Relaxed structures: Pb8S5SeTe2

A uniaxial stress strained Pb8S5SeTe2 along [001]. Positive strain is tensile. Indices refer to the conventional cell of the ordered crystal (P2/m). The atoms and the rest of the lattice relaxed, so that the only stress is the imposed one.

Pb8S5SeTe2 (P2/m), relaxed in PBEsol (GPAW):
{"group": "P2/m", "cell": {"a": 7.423, "b": 4.276, "c": 14.207, "beta": 100.03}, "sites": [["Pb", "2m", 0.1271, 0, 0.3639], ["Pb", "2m", 0.3649, 0, 0.133], ["Pb", "2n", 0.1123, 0.5, 0.8725], ["Pb", "2n", 0.3835, 0.5, 0.6341], ["S", "1a", 0, 0, 0], ["S", "2m", 0.2507, 0, 0.7538], ["S", "2n", 0.2497, 0.5, 0.2495], ["Se", "1g", 0.5, 0, 0.5], ["Te", "1e", 0.5, 0.5, 0], ["Te", "1f", 0, 0.5, 0.5]]}

Pb8S5SeTe2 (P2/m), relaxed in SOGGA11 (VASP):
{"group": "P2/m", "cell": {"a": 7.441, "b": 4.298, "c": 14.224, "beta": 99.93}, "sites": [["Pb", "2m", 0.1272, 0, 0.3634], ["Pb", "2m", 0.3641, 0, 0.1334], ["Pb", "2n", 0.1111, 0.5, 0.8721], ["Pb", "2n", 0.3842, 0.5, 0.6345], ["S", "1a", 0, 0, 0], ["S", "2m", 0.2509, 0, 0.7541], ["S", "2n", 0.2498, 0.5, 0.2498], ["Se", "1g", 0.5, 0, 0.5], ["Te", "1e", 0.5, 0.5, 0], ["Te", "1f", 0, 0.5, 0.5]]}

Pb8S5SeTe2 (P2/m), +1.5% uniaxial strain along [001], relaxed in HSE06 (VASP):
{"group": "P2/m", "cell": {"a": 7.485, "b": 4.312, "c": 14.594, "beta": 100.01}, "sites": [["Pb", "2m", 0.1271, 0, 0.3645], ["Pb", "2m", 0.3668, 0, 0.133], ["Pb", "2n", 0.1126, 0.5, 0.8731], ["Pb", "2n", 0.3832, 0.5, 0.6333], ["S", "1a", 0, 0, 0], ["S", "2m", 0.2506, 0, 0.7534], ["S", "2n", 0.2497, 0.5, 0.2494], ["Se", "1g", 0.5, 0, 0.5], ["Te", "1e", 0.5, 0.5, 0], ["Te", "1f", 0, 0.5, 0.5]]}

Pb8S5SeTe2 (P2/m), +1.5% uniaxial strain along [001], relaxed in PBEsol (GPAW):
{"group": "P2/m", "cell": {"a": 7.391, "b": 4.25, "c": 14.421, "beta": 100.03}, "sites": [["Pb", "2m", 0.1272, 0, 0.364], ["Pb", "2m", 0.3656, 0, 0.1331], ["Pb", "2n", 0.1122, 0.5, 0.8729], ["Pb", "2n", 0.3834, 0.5, 0.6338], ["S", "1a", 0, 0, 0], ["S", "2m", 0.2508, 0, 0.7538], ["S", "2n", 0.2498, 0.5, 0.2496], ["Se", "1g", 0.5, 0, 0.5], ["Te", "1e", 0.5, 0.5, 0], ["Te", "1f", 0, 0.5, 0.5]]}

Pb8S5SeTe2 (P2/m), +1.5% uniaxial strain along [001], relaxed in r2SCAN (VASP):
{"group": "P2/m", "cell": {"a": 7.5, "b": 4.321, "c": 14.613, "beta": 100.01}, "sites": [["Pb", "2m", 0.1271, 0, 0.3643], ["Pb", "2m", 0.3664, 0, 0.1331], ["Pb", "2n", 0.1125, 0.5, 0.873], ["Pb", "2n", 0.3833, 0.5, 0.6334], ["S", "1a", 0, 0, 0], ["S", "2m", 0.2506, 0, 0.7534], ["S", "2n", 0.2497, 0.5, 0.2494], ["Se", "1g", 0.5, 0, 0.5], ["Te", "1e", 0.5, 0.5, 0], ["Te", "1f", 0, 0.5, 0.5]]}

Pb8S5SeTe2 (P2/m), +1.5% uniaxial strain along [001], relaxed in SOGGA11 (VASP):
{"group": "P2/m", "cell": {"a": 7.413, "b": 4.267, "c": 14.442, "beta": 99.97}, "sites": [["Pb", "2m", 0.1273, 0, 0.3636], ["Pb", "2m", 0.3647, 0, 0.1334], ["Pb", "2n", 0.111, 0.5, 0.8724], ["Pb", "2n", 0.384, 0.5, 0.6341], ["S", "1a", 0, 0, 0], ["S", "2m", 0.251, 0, 0.7541], ["S", "2n", 0.25, 0.5, 0.2499], ["Se", "1g", 0.5, 0, 0.5], ["Te", "1e", 0.5, 0.5, 0], ["Te", "1f", 0, 0.5, 0.5]]}

Pb8S5SeTe2 (P2/m), +3% uniaxial strain along [001], relaxed in HSE06 (VASP):
{"group": "P2/m", "cell": {"a": 7.461, "b": 4.287, "c": 14.809, "beta": 100.08}, "sites": [["Pb", "2m", 0.1274, 0, 0.3646], ["Pb", "2m", 0.3691, 0, 0.1337], ["Pb", "2n", 0.1119, 0.5, 0.8739], ["Pb", "2n", 0.3829, 0.5, 0.6332], ["S", "1a", 0, 0, 0], ["S", "2m", 0.251, 0, 0.7534], ["S", "2n", 0.2501, 0.5, 0.2495], ["Se", "1g", 0.5, 0, 0.5], ["Te", "1e", 0.5, 0.5, 0], ["Te", "1f", 0, 0.5, 0.5]]}

Pb8S5SeTe2 (P2/m), +3% uniaxial strain along [001], relaxed in PBEsol (GPAW):
{"group": "P2/m", "cell": {"a": 7.363, "b": 4.223, "c": 14.634, "beta": 100.06}, "sites": [["Pb", "2m", 0.1272, 0, 0.3642], ["Pb", "2m", 0.3663, 0, 0.1332], ["Pb", "2n", 0.112, 0.5, 0.8732], ["Pb", "2n", 0.3833, 0.5, 0.6336], ["S", "1a", 0, 0, 0], ["S", "2m", 0.2509, 0, 0.7539], ["S", "2n", 0.25, 0.5, 0.2497], ["Se", "1g", 0.5, 0, 0.5], ["Te", "1e", 0.5, 0.5, 0], ["Te", "1f", 0, 0.5, 0.5]]}

Pb8S5SeTe2 (P2/m), +3% uniaxial strain along [001], relaxed in r2SCAN (VASP):
{"group": "P2/m", "cell": {"a": 7.475, "b": 4.295, "c": 14.829, "beta": 100.07}, "sites": [["Pb", "2m", 0.1273, 0, 0.3644], ["Pb", "2m", 0.3679, 0, 0.1335], ["Pb", "2n", 0.1121, 0.5, 0.8736], ["Pb", "2n", 0.3831, 0.5, 0.6332], ["S", "1a", 0, 0, 0], ["S", "2m", 0.2508, 0, 0.7535], ["S", "2n", 0.25, 0.5, 0.2496], ["Se", "1g", 0.5, 0, 0.5], ["Te", "1e", 0.5, 0.5, 0], ["Te", "1f", 0, 0.5, 0.5]]}

Pb8S5SeTe2 (P2/m), +3% uniaxial strain along [001], relaxed in SOGGA11 (VASP):
{"group": "P2/m", "cell": {"a": 7.392, "b": 4.239, "c": 14.656, "beta": 100.04}, "sites": [["Pb", "2m", 0.1272, 0, 0.3638], ["Pb", "2m", 0.3652, 0, 0.1335], ["Pb", "2n", 0.111, 0.5, 0.8728], ["Pb", "2n", 0.3839, 0.5, 0.6338], ["S", "1a", 0, 0, 0], ["S", "2m", 0.251, 0, 0.7541], ["S", "2n", 0.2503, 0.5, 0.25], ["Se", "1g", 0.5, 0, 0.5], ["Te", "1e", 0.5, 0.5, 0], ["Te", "1f", 0, 0.5, 0.5]]}

Pb8S5SeTe2 (P2/m), +4.5% uniaxial strain along [001], relaxed in HSE06 (VASP):
{"group": "P2/m", "cell": {"a": 7.438, "b": 4.262, "c": 15.025, "beta": 100.17}, "sites": [["Pb", "2m", 0.1278, 0, 0.3648], ["Pb", "2m", 0.3718, 0, 0.1345], ["Pb", "2n", 0.1111, 0.5, 0.8748], ["Pb", "2n", 0.3825, 0.5, 0.633], ["S", "1a", 0, 0, 0], ["S", "2m", 0.2512, 0, 0.7535], ["S", "2n", 0.2505, 0.5, 0.2497], ["Se", "1g", 0.5, 0, 0.5], ["Te", "1e", 0.5, 0.5, 0], ["Te", "1f", 0, 0.5, 0.5]]}

Pb8S5SeTe2 (P2/m), +4.5% uniaxial strain along [001], relaxed in PBEsol (GPAW):
{"group": "P2/m", "cell": {"a": 7.338, "b": 4.197, "c": 14.847, "beta": 100.13}, "sites": [["Pb", "2m", 0.1272, 0, 0.3643], ["Pb", "2m", 0.3673, 0, 0.1335], ["Pb", "2n", 0.1117, 0.5, 0.8736], ["Pb", "2n", 0.3832, 0.5, 0.6334], ["S", "1a", 0, 0, 0], ["S", "2m", 0.251, 0, 0.754], ["S", "2n", 0.2502, 0.5, 0.2498], ["Se", "1g", 0.5, 0, 0.5], ["Te", "1e", 0.5, 0.5, 0], ["Te", "1f", 0, 0.5, 0.5]]}

Pb8S5SeTe2 (P2/m), +4.5% uniaxial strain along [001], relaxed in r2SCAN (VASP):
{"group": "P2/m", "cell": {"a": 7.452, "b": 4.27, "c": 15.045, "beta": 100.16}, "sites": [["Pb", "2m", 0.1275, 0, 0.3646], ["Pb", "2m", 0.3701, 0, 0.1341], ["Pb", "2n", 0.1114, 0.5, 0.8744], ["Pb", "2n", 0.3828, 0.5, 0.633], ["S", "1a", 0, 0, 0], ["S", "2m", 0.251, 0, 0.7536], ["S", "2n", 0.2503, 0.5, 0.2497], ["Se", "1g", 0.5, 0, 0.5], ["Te", "1e", 0.5, 0.5, 0], ["Te", "1f", 0, 0.5, 0.5]]}

Pb8S5SeTe2 (P2/m), +4.5% uniaxial strain along [001], relaxed in SOGGA11 (VASP):
{"group": "P2/m", "cell": {"a": 7.367, "b": 4.211, "c": 14.869, "beta": 100.11}, "sites": [["Pb", "2m", 0.1275, 0, 0.364], ["Pb", "2m", 0.3655, 0, 0.1335], ["Pb", "2n", 0.1109, 0.5, 0.873], ["Pb", "2n", 0.3837, 0.5, 0.6336], ["S", "1a", 0, 0, 0], ["S", "2m", 0.2511, 0, 0.7542], ["S", "2n", 0.2503, 0.5, 0.25], ["Se", "1g", 0.5, 0, 0.5], ["Te", "1e", 0.5, 0.5, 0], ["Te", "1f", 0, 0.5, 0.5]]}

Pb8S5SeTe2 (P2/m), +4.5% uniaxial strain along [001], other dimensions held, relaxed in HSE06 (VASP):
{"group": "P2/m", "cell": {"a": 7.522, "b": 4.338, "c": 15.025, "beta": 100.42}, "sites": [["Pb", "2m", 0.1273, 0, 0.3649], ["Pb", "2m", 0.3723, 0, 0.1343], ["Pb", "2n", 0.1106, 0.5, 0.8748], ["Pb", "2n", 0.383, 0.5, 0.6331], ["S", "1a", 0, 0, 0], ["S", "2m", 0.2513, 0, 0.7531], ["S", "2n", 0.2502, 0.5, 0.2494], ["Se", "1g", 0.5, 0, 0.5], ["Te", "1e", 0.5, 0.5, 0], ["Te", "1f", 0, 0.5, 0.5]]}

Pb8S5SeTe2 (P2/m), +4.5% uniaxial strain along [001], other dimensions held, relaxed in PBEsol (GPAW):
{"group": "P2/m", "cell": {"a": 7.433, "b": 4.276, "c": 14.847, "beta": 100.47}, "sites": [["Pb", "2m", 0.127, 0, 0.3644], ["Pb", "2m", 0.3673, 0, 0.1332], ["Pb", "2n", 0.1117, 0.5, 0.8733], ["Pb", "2n", 0.3836, 0.5, 0.6335], ["S", "1a", 0, 0, 0], ["S", "2m", 0.2509, 0, 0.7536], ["S", "2n", 0.2499, 0.5, 0.2495], ["Se", "1g", 0.5, 0, 0.5], ["Te", "1e", 0.5, 0.5, 0], ["Te", "1f", 0, 0.5, 0.5]]}

Pb8S5SeTe2 (P2/m), +4.5% uniaxial strain along [001], other dimensions held, relaxed in r2SCAN (VASP):
{"group": "P2/m", "cell": {"a": 7.538, "b": 4.347, "c": 15.045, "beta": 100.41}, "sites": [["Pb", "2m", 0.1268, 0, 0.3646], ["Pb", "2m", 0.3684, 0, 0.1333], ["Pb", "2n", 0.1119, 0.5, 0.8736], ["Pb", "2n", 0.3836, 0.5, 0.6331], ["S", "1a", 0, 0, 0], ["S", "2m", 0.2511, 0, 0.7533], ["S", "2n", 0.2498, 0.5, 0.2494], ["Se", "1g", 0.5, 0, 0.5], ["Te", "1e", 0.5, 0.5, 0], ["Te", "1f", 0, 0.5, 0.5]]}

Pb8S5SeTe2 (P2/m), +4.5% uniaxial strain along [001], other dimensions held, relaxed in SOGGA11 (VASP):
{"group": "P2/m", "cell": {"a": 7.453, "b": 4.297, "c": 14.869, "beta": 100.38}, "sites": [["Pb", "2m", 0.1271, 0, 0.364], ["Pb", "2m", 0.3654, 0, 0.1332], ["Pb", "2n", 0.1109, 0.5, 0.8727], ["Pb", "2n", 0.3842, 0.5, 0.6337], ["S", "1a", 0, 0, 0], ["S", "2m", 0.2511, 0, 0.7539], ["S", "2n", 0.25, 0.5, 0.2498], ["Se", "1g", 0.5, 0, 0.5], ["Te", "1e", 0.5, 0.5, 0], ["Te", "1f", 0, 0.5, 0.5]]}
